NbWMo2S8 (Pm)

The starting structure is that of WS2 (R3m), with 1/2 of the W replaced by Mo and 1/4 of the W replaced by Nb in one ordered arrangement.

The DFT code relaxed the cell in PBE+D3(BJ), with the DFT code's soft PAW datasets, plane waves to 420 eV, Gaussian smearing of 0.1 eV.

Computing times, on virtual CPUs of a shared Intel Xeon (Granite Rapids) server
Method | k-points | One run
PBE+D3(BJ) | 5×11×4 | 95 s on 2 CPUs
r2SCAN | 5×11×4 | 5.3 min on 1 CPU
One run is the wall time to compute the 12-atom cell from scratch, at fixed geometry with those k-points, plus any analysis of its bands, orbitals and charges, which differs between methods.

The density of states is a broadened average over interpolated bands, and can be 20% or more from the value at the Fermi level itself. The orbitals' densities at the program's own Fermi level add up to more than the PBE+D3(BJ) density of states. Two such values in three are over 10% too low, and some by half. The formation energy's elemental references include the S8 molecule.

data_NbWMo2S8
_symmetry_space_group_name_H-M 'Pm'
_symmetry_Int_Tables_number 6
_cell_length_a 6.954
_cell_length_b 3.201
_cell_length_c 9.45
_cell_angle_alpha 90
_cell_angle_beta 96.41
_cell_angle_gamma 90
loop_
_atom_site_label
_atom_site_fract_x
_atom_site_fract_y
_atom_site_fract_z
S1 0.1532 0.5 0.4173
S2 0.5034 0.5 0.2422
S3 0.9041 0 0.1698
S4 0.2545 0 0.9937
S5 0.6577 0.5 0.9231
S6 0.0081 0.5 0.7478
S7 0.4086 0 0.6779
S8 0.7651 0 0.5
Nb1 0.5018 0.5 0.5031
Mo1 0.9974 0.5 0.9997
Mo2 0.7515 0 0.754
W1 0.245 0 0.2462

Method | Formation energy (eV/atom) | Volume per atom (Å³) | Density of states within 0.4 eV of E_F (states/eV per atom)
PBE+D3(BJ) | −1.045 | 17.42 | 0.23

It has no band gap in PBE+D3(BJ).